Relaxed structures: Nb3Cr3C2N4

In Nb3Cr3C2N4, every Nb atom was replaced by Ta or W. Each began in the structure of Nb3Cr3C2N4, and the atoms and the lattice relaxed within its symmetry.

Nb3Cr3C2N4 (P3m1), spin-polarized, unstable to distortion according to a learned potential, relaxed in PBEsol (VASP):
{"group": "P3m1", "cell": {"a": 3.023, "c": 14.47}, "sites": [["C", "1b", "1/3", "2/3", 0.1588], ["C", "1c", "2/3", "1/3", 0.3116], ["Cr", "1a", 0, 0, 0.2399], ["Cr", "1b", "1/3", "2/3", 0.9295], ["Cr", "1c", "2/3", "1/3", 0.0915], ["N", "1a", 0, 0, 0.0021], ["N", "1a", 0, 0, 0.4926], ["N", "1b", "1/3", "2/3", 0.6744], ["N", "1c", "2/3", "1/3", 0.8513], ["Nb", "1a", 0, 0, 0.764], ["Nb", "1b", "1/3", "2/3", 0.4002], ["Nb", "1c", "2/3", "1/3", 0.5842]]}

Nb3Cr3C2N4 (P3m1), spin-polarized, unstable to distortion according to a learned potential, relaxed in MS-B86bl (VASP):
{"group": "P3m1", "cell": {"a": 3.06, "c": 14.763}, "sites": [["C", "1b", "1/3", "2/3", 0.1612], ["C", "1c", "2/3", "1/3", 0.316], ["Cr", "1a", 0, 0, 0.2446], ["Cr", "1b", "1/3", "2/3", 0.9292], ["Cr", "1c", "2/3", "1/3", 0.0946], ["N", "1a", 0, 0, 0.0012], ["N", "1a", 0, 0, 0.494], ["N", "1b", "1/3", "2/3", 0.6717], ["N", "1c", "2/3", "1/3", 0.8438], ["Nb", "1a", 0, 0, 0.7567], ["Nb", "1b", "1/3", "2/3", 0.4013], ["Nb", "1c", "2/3", "1/3", 0.5857]]}

Ta3Cr3C2N4 (P3m1), spin-polarized, unstable to distortion according to a learned potential, relaxed in PBEsol (VASP):
{"group": "P3m1", "cell": {"a": 3.027, "c": 14.493}, "sites": [["C", "1b", "1/3", "2/3", 0.159], ["C", "1c", "2/3", "1/3", 0.3124], ["Cr", "1a", 0, 0, 0.2401], ["Cr", "1b", "1/3", "2/3", 0.9317], ["Cr", "1c", "2/3", "1/3", 0.0923], ["N", "1a", 0, 0, 0.0019], ["N", "1a", 0, 0, 0.4924], ["N", "1b", "1/3", "2/3", 0.6743], ["N", "1c", "2/3", "1/3", 0.849], ["Ta", "1a", 0, 0, 0.7634], ["Ta", "1b", "1/3", "2/3", 0.399], ["Ta", "1c", "2/3", "1/3", 0.5846]]}

Ta3Cr3C2N4 (P3m1), spin-polarized, unstable to distortion according to a learned potential, relaxed in MS-B86bl (VASP):
{"group": "P3m1", "cell": {"a": 3.064, "c": 14.748}, "sites": [["C", "1b", "1/3", "2/3", 0.1618], ["C", "1c", "2/3", "1/3", 0.3178], ["Cr", "1a", 0, 0, 0.2449], ["Cr", "1b", "1/3", "2/3", 0.9302], ["Cr", "1c", "2/3", "1/3", 0.0957], ["N", "1a", 0, 0, 0.0005], ["N", "1a", 0, 0, 0.4948], ["N", "1b", "1/3", "2/3", 0.6712], ["N", "1c", "2/3", "1/3", 0.8408], ["Ta", "1a", 0, 0, 0.7553], ["Ta", "1b", "1/3", "2/3", 0.4005], ["Ta", "1c", "2/3", "1/3", 0.5866]]}

W3Cr3C2N4 (P3m1), spin-polarized, unstable to distortion according to a learned potential, relaxed in PBEsol (VASP):
{"group": "P3m1", "cell": {"a": 2.865, "c": 15.658}, "sites": [["C", "1b", "1/3", "2/3", 0.1595], ["C", "1c", "2/3", "1/3", 0.31], ["Cr", "1a", 0, 0, 0.2327], ["Cr", "1b", "1/3", "2/3", 0.9393], ["Cr", "1c", "2/3", "1/3", 0.0879], ["N", "1a", 0, 0, 0.0064], ["N", "1a", 0, 0, 0.4922], ["N", "1b", "1/3", "2/3", 0.6741], ["N", "1c", "2/3", "1/3", 0.8539], ["W", "1a", 0, 0, 0.7684], ["W", "1b", "1/3", "2/3", 0.3936], ["W", "1c", "2/3", "1/3", 0.5819]]}

W3Cr3C2N4 (P3m1), spin-polarized, unstable to distortion according to a learned potential, relaxed in MS-B86bl (VASP):
{"group": "P3m1", "cell": {"a": 2.9, "c": 15.933}, "sites": [["C", "1b", "1/3", "2/3", 0.1619], ["C", "1c", "2/3", "1/3", 0.3149], ["Cr", "1a", 0, 0, 0.2387], ["Cr", "1b", "1/3", "2/3", 0.9338], ["Cr", "1c", "2/3", "1/3", 0.0887], ["N", "1a", 0, 0, 0.0051], ["N", "1a", 0, 0, 0.4938], ["N", "1b", "1/3", "2/3", 0.6719], ["N", "1c", "2/3", "1/3", 0.8499], ["W", "1a", 0, 0, 0.7653], ["W", "1b", "1/3", "2/3", 0.395], ["W", "1c", "2/3", "1/3", 0.5811]]}

W3Cr3C2N4 (P3m1), held on the lattice of Nb3Cr3C2N4, spin-polarized, relaxed in r2SCAN (our DFT code):
{"group": "P3m1", "cell": {"a": 3.06, "c": 14.798}, "sites": [["C", "1b", "1/3", "2/3", 0.1632], ["C", "1c", "2/3", "1/3", 0.3232], ["Cr", "1a", 0, 0, 0.2453], ["Cr", "1b", "1/3", "2/3", 0.9303], ["Cr", "1c", "2/3", "1/3", 0.0942], ["N", "1a", 0, 0, 0.4996], ["N", "1a", 0, 0, 0.9996], ["N", "1b", "1/3", "2/3", 0.67], ["N", "1c", "2/3", "1/3", 0.8395], ["W", "1a", 0, 0, 0.7572], ["W", "1b", "1/3", "2/3", 0.3972], ["W", "1c", "2/3", "1/3", 0.5809]]}

W3Cr3C2N4 (P3m1), held on the lattice of Nb3Cr3C2N4, spin-polarized, relaxed in PBEsol (VASP):
{"group": "P3m1", "cell": {"a": 3.022, "c": 14.473}, "sites": [["C", "1b", "1/3", "2/3", 0.1611], ["C", "1c", "2/3", "1/3", 0.3163], ["Cr", "1a", 0, 0, 0.2422], ["Cr", "1b", "1/3", "2/3", 0.9319], ["Cr", "1c", "2/3", "1/3", 0.0928], ["N", "1a", 0, 0, 0.002], ["N", "1a", 0, 0, 0.4958], ["N", "1b", "1/3", "2/3", 0.6723], ["N", "1c", "2/3", "1/3", 0.8472], ["W", "1a", 0, 0, 0.7642], ["W", "1b", "1/3", "2/3", 0.3938], ["W", "1c", "2/3", "1/3", 0.5804]]}

W3Cr3C2N4 (P3m1), held on the lattice of Nb3Cr3C2N4, spin-polarized, relaxed in MS-B86bl (VASP):
{"group": "P3m1", "cell": {"a": 3.06, "c": 14.763}, "sites": [["C", "1b", "1/3", "2/3", 0.1639], ["C", "1c", "2/3", "1/3", 0.3215], ["Cr", "1a", 0, 0, 0.2458], ["Cr", "1b", "1/3", "2/3", 0.9303], ["Cr", "1c", "2/3", "1/3", 0.0951], ["N", "1a", 0, 0, 0.0008], ["N", "1a", 0, 0, 0.4989], ["N", "1b", "1/3", "2/3", 0.6694], ["N", "1c", "2/3", "1/3", 0.8405], ["W", "1a", 0, 0, 0.7572], ["W", "1b", "1/3", "2/3", 0.3962], ["W", "1c", "2/3", "1/3", 0.5802]]}
